Nb2SnO6 (P-3m1)

Nb2SnO6 was modelled from Hf2ZrO6 (P-3m1; itself made from HfO2 by substitution) by replacing Zr by Ti, then replacing Hf by Nb, then replacing Ti by Sn.

VASP relaxed the cell in PBEsol, with PBE PAW potentials (O, Nb_sv, Sn_d), a 520 eV cutoff, Gaussian smearing of 0.1 eV. That geometry also served for rSCAN (VASP). A copy was also relaxed with the machine-learned potential SevenNet-0.

Computing times, on virtual CPUs of a shared server
Method | k-points | One run
PBEsol (VASP) | 10×10×4 | 2 min on 1 CPU
rSCAN (VASP) | 10×10×4 | 2.2 min on 2 CPUs
SevenNet-0 | n/a | under 1 s on 1 CPU
One run is the wall time to compute the 9-atom cell from scratch, at fixed geometry with those k-points, plus any analysis of its bands, orbitals and charges, which differs between methods.

A machine-learned potential finds that this structure, once disturbed, distorts and gains at least 117 meV per atom.

{"space_group": "P-3m1 (No. 164)", "abc_angstrom": [3.61, 3.61, 8.978], "angles": [90, 90, 120], "sites": [["O", "2d", 0.6667, 0.3333, 0.3691], ["O", "2c", 0, 0, 0.1974], ["O", "2d", 0.3333, 0.6667, 0.0809], ["Sn", "1b", 0, 0, 0.5], ["Nb", "2d", 0.6667, 0.3333, 0.1577]]}

Nb has 8 O at 1.90 to 2.20 Å; Sn has 8 O at 2.39 to 2.72 Å.

At 0 K, PBEsol finds it unstable, with imaginary vibration at the zone centre (down to 40i cm⁻¹).

Band gap (eV): PBEsol gives 1.04, rSCAN gives 1.15
Formation energy (eV/atom): PBEsol gives −2.286, SevenNet-0 gives −2.144
Volume per atom (Å³): PBEsol gives 11.26, SevenNet-0 gives 11.91
Bulk modulus (GPa): SevenNet-0 gives 144
Harmonic-mean hole mass (m_e): PBEsol gives 1.59
Highest TO phonon at Γ (cm⁻¹): PBEsol gives 671, SevenNet-0 gives 715

In PBEsol the gap is indirect; the valence edge is mainly O p and Sn s; the conduction edge is mainly Nb d.